LiNiHfO4 (Cmcm)

The starting structure is that of LiCoVO4 (Cmcm), with Co replaced by Ni, and V replaced by Hf.

VASP relaxed the atoms and the lattice in PBE+U, with PBE PAW potentials (Li_sv, O, Ni_pv, Hf_pv), a 520 eV cutoff, Gaussian smearing of 0.05 eV, U = 6.2 eV on Ni d and 5×5×4 k-points along the computed cell's own vectors. r2SCAN was run once at that geometry, with no U, from the same starting spins. The spins are collinear and spin–orbit coupling is left out, so no moment has an orbital part. An atom's moment is the part within a sphere round it, so the atoms' moments needn't add up to the cell's. In a test, such moments on V to Ni lay typically 0.2 to 0.4 μB from measured ordered moments. In a test, a search of spin orders like the one below ended with antiparallel spins for three in four known antiferromagnets, and with parallel ones for seven in eight ferromagnets.

Computing times, on virtual CPUs of a shared server
Method | k-points | Work | Runs | Total CPU time
PBE+U (VASP) | 5×5×4 | 1 cell of 14 atoms, relaxed | 31 | 38 h
r2SCAN (VASP) | 5×5×4 | 1 cell of 14 atoms, fixed geometry | 1 | 16 min
A total includes any relaxation, mostly from another method's geometry, and further runs for band edges, spin states, other properties or references, whose cells and meshes can differ.

A machine-learned potential finds that the relaxed structure, once disturbed, distorts and gains about 128 meV per atom or more. In a metal, r2SCAN tends to overstate moments. The PBE+U formation energy is against the pure elements, each relaxed by the same method but with no U on Ni. It includes the fitted corrections of Wang et al. (2021) that the Materials Project uses: −0.687 eV for each O and −2.541 eV for each Ni. In a test on known compounds, such values lay typically 0.05 eV per atom from measured enthalpies, and over 0.18 in one case of ten. It doesn't show whether the crystal is stable against other compounds.

The crystal is orthorhombic (Cmcm). Its 14-atom cell in extended XYZ format, in Å:
14
Lattice="2.7961 -4.4298 0 2.7961 4.4298 0 0 0 6.3736" pbc="T T T"
Li 2.796 -1.406 4.78
Li 2.796 1.406 1.593
O 2.796 -2.471 3.233
O 2.796 -2.471 6.327
O 2.796 2.471 0.046
O 2.796 2.471 3.14
O 4.209 -0.014 1.593
O 4.209 0.014 4.78
O 1.383 -0.014 1.593
O 1.383 0.014 4.78
Ni 0 0 0
Ni 0 0 3.187
Hf 2.796 1.407 4.78
Hf 2.796 -1.407 1.593

Spin moments in μB, in the same order of atoms:
PBE+U: 0.00 0.00 −0.22 −0.22 −0.22 −0.22 −0.05 −0.05 −0.05 −0.05 1.57 1.57 0.04 0.04
r2SCAN: 0.00 0.00 −0.07 −0.07 −0.07 −0.07 0.06 0.06 0.06 0.06 1.03 1.03 0.02 0.02

Net spin moment of the 14-atom cell: PBE+U gives 2.00 μB, r2SCAN gives 2.04 μB
Formation energy: PBE+U gives −2.342 eV/atom
Volume: PBE+U gives 11.28 Å³ per atom

In PBE+U the state given has parallel spins, and no gap or one of under 0.1 eV. Its spins started with sizes of 1 μB on Ni. The crystal was first relaxed from a start with parallel spins, and two other patterns of signs were then tried at that geometry. The first state is the one given. The nearest other had antiparallel spins that cancel, and lay 23 meV per atom of Ni above it. An order that wasn't tried may lie lower. The same was done from high starting moments on Ni, which ended 45 meV per atom higher, with up to 2.1 μB on Ni. The relaxation kept the symmetry of the atoms and their starting spins. Any distortions of under 0.02 Å were then averaged out. r2SCAN reached another spin state than PBE+U did.